Relaxed structures: HfZrO4

One point defect at a time was put into HfZrO4: O vacancy (site 1 of 5); Hf vacancy. The perfect cell has 24 atoms. Its lattice was held, and the atoms relaxed.

HfZrO4 (I41md), relaxed in HSE06:
{"group": "I4_1md", "cell": {"a": 7.165, "c": 10.385}, "sites": [["Hf", "8b", 0, 0.25, 0.0007], ["O", "4a", 0, 0, 0.1513], ["O", "4a", 0, 0, 0.4016], ["O", "4a", 0, 0, 0.6522], ["O", "4a", 0, 0, 0.902], ["O", "16c", 0.2487, 0.2495, 0.8504], ["Zr", "8b", 0, 0.25, 0.5014]]}

HfZrO4 (I41md), relaxed in PBEsol:
{"group": "I4_1md", "cell": {"a": 7.152, "c": 10.343}, "sites": [["Hf", "8b", 0, 0.2501, 0.4981], ["O", "4a", 0, 0, 0.0988], ["O", "4a", 0, 0, 0.3476], ["O", "4a", 0, 0, 0.5974], ["O", "4a", 0, 0, 0.8485], ["O", "16c", 0.2485, 0.2509, 0.6473], ["Zr", "8b", 0, 0.2499, 0.9973]]}

A neutral O vacancy (site 1 of 5) in HfZrO4 (I41md), 24-atom cell, relaxed in HSE06:
23
Lattice="0 7.1648 0 -4.1092 0 5.8692 2.199 3.5824 5.9127" pbc="T T T"
O 0.271 3.582 2.387
O 0.253 7.165 2.375
Zr -2.052 3.582 2.977
O -1.243 1.761 3.599
O -1.243 5.404 3.599
O 0.929 5.377 5.018
O 0.929 8.953 5.018
O -1.81 3.582 5.304
Zr -4.079 3.582 5.872
Hf 2.17 3.582 5.936
Zr -0.975 5.429 5.888
Zr -0.975 8.9 5.888
O -3.218 1.761 6.419
O -3.218 5.404 6.419
O 0.338 3.582 6.807
O 0.317 7.165 6.793
O -1.141 5.377 7.975
O -1.141 8.953 7.975
Hf 0.146 3.582 8.827
Hf -2.987 5.39 8.853
Hf -2.987 8.939 8.853
O -1.742 7.165 9.724
O -1.668 3.582 9.776

A neutral O vacancy (site 1 of 5) in HfZrO4 (I41md), 24-atom cell, relaxed in PBEsol:
23
Lattice="0 7.1515 0 -4.1016 0 5.8584 2.1855 3.5758 5.8951" pbc="T T T"
O 0.261 3.576 2.376
O 0.241 7.152 2.362
Zr -2.049 3.576 2.972
O -1.236 1.755 3.597
O -1.236 5.397 3.597
O 0.929 5.366 5.007
O 0.929 8.937 5.007
O -1.816 3.576 5.287
Zr -4.071 3.576 5.861
Hf 2.157 3.576 5.918
Zr -0.975 5.418 5.876
Zr -0.975 8.885 5.876
O -3.206 1.755 6.41
O -3.206 5.397 6.41
O 0.317 3.576 6.781
O 0.297 7.152 6.766
O -1.14 5.366 7.963
O -1.14 8.937 7.963
Hf 0.136 3.576 8.805
Hf -2.988 5.382 8.832
Hf -2.988 8.921 8.832
O -1.758 7.152 9.693
O -1.675 3.576 9.751

A neutral O vacancy (site 1 of 5) in HfZrO4 (I41md), 24-atom cell, relaxed in r2SCAN:
23
Lattice="0 7.1781 0 -4.1169 0 5.8802 2.2138 3.5891 5.9312" pbc="T T T"
O 0.288 3.589 2.403
O 0.266 7.178 2.388
Zr -2.054 3.589 2.986
O -1.25 1.759 3.601
O -1.25 5.42 3.601
O 0.932 5.382 5.023
O 0.932 8.974 5.023
O -1.805 3.589 5.319
Zr -4.083 3.589 5.884
Zr -0.971 5.441 5.904
Zr -0.971 8.915 5.904
Hf 2.182 3.589 5.953
O -3.23 1.759 6.428
O -3.23 5.42 6.428
O 0.356 3.589 6.832
O 0.335 7.178 6.818
O -1.147 5.382 7.992
O -1.147 8.974 7.992
Hf 0.155 3.589 8.849
Hf -2.988 5.403 8.872
Hf -2.988 8.954 8.872
O -1.647 3.589 9.811
O -1.733 7.178 9.751

A neutral Hf vacancy in HfZrO4 (I41md), 24-atom cell, spin-polarized, relaxed in HSE06:
23
Lattice="0 7.1648 0 -4.1092 0 5.8692 2.199 3.5824 5.9127" pbc="T T T"
O 0.333 3.582 2.116
O 0.081 7.165 2.567
Zr -2.051 3.582 2.957
Hf 1.086 5.404 2.989
Hf -1.951 7.165 3.011
Hf 1.086 8.926 2.989
O -1.096 1.947 3.6
O -1.096 5.218 3.6
O 0.954 5.626 5.052
O -1.688 7.165 5.083
O 0.954 8.704 5.052
O -2.019 3.582 5.445
Zr -0.933 5.403 5.884
Zr 2.101 7.165 5.859
Zr -0.933 8.926 5.884
O -3.111 1.697 6.596
O 0.235 3.582 6.636
O -3.111 5.468 6.596
O 0.133 7.165 6.865
O -1.056 5.116 8.024
O -1.056 9.214 8.024
O -1.744 7.165 9.52
O -1.93 3.582 9.706

A neutral Hf vacancy in HfZrO4 (I41md), 24-atom cell, spin-polarized, relaxed in PBEsol:
23
Lattice="0 7.1515 0 -4.1016 0 5.8584 2.1855 3.5758 5.8951" pbc="T T T"
O 0.253 3.576 2.073
O 0.04 7.152 2.532
Zr -2.047 3.576 2.952
Hf 1.091 5.378 2.967
Hf -1.964 7.152 2.991
Hf 1.091 8.925 2.967
O -1.038 1.966 3.625
O -1.038 5.185 3.625
O -1.736 7.152 5.044
O 0.987 5.61 5.063
O 0.987 8.693 5.063
O -2.081 3.576 5.357
Zr -0.951 5.371 5.886
Zr 2.113 7.152 5.854
Zr -0.951 8.932 5.886
O -3.031 1.7 6.639
O 0.146 3.576 6.574
O -3.031 5.452 6.639
O 0.057 7.152 6.83
O -0.989 5.122 8.062
O -0.989 9.181 8.062
O -1.791 7.152 9.432
O -2.011 3.576 9.626

A neutral Hf vacancy in HfZrO4 (I41md), 24-atom cell, spin-polarized, relaxed in r2SCAN (second run):
23
Lattice="0 7.1781 0 -4.1168 0 5.8801 2.2137 3.589 5.9311" pbc="T T T"
O 0.332 3.589 2.106
O 0.079 7.178 2.579
Zr -2.055 3.589 2.965
Hf 1.099 5.406 2.992
Hf -1.953 7.178 3.014
Hf 1.099 8.95 2.992
O -1.082 1.956 3.608
O -1.082 5.222 3.608
O 0.968 5.637 5.066
O -1.694 7.178 5.084
O 0.968 8.719 5.066
O -2.037 3.589 5.441
Zr -0.936 5.404 5.906
Zr 2.117 7.178 5.877
Zr -0.936 8.952 5.906
O -3.099 1.693 6.632
O 0.232 3.589 6.645
O -3.099 5.485 6.632
O 0.126 7.178 6.884
O -1.036 5.116 8.059
O -1.036 9.24 8.059
O -1.748 7.178 9.523
O -1.949 3.589 9.722
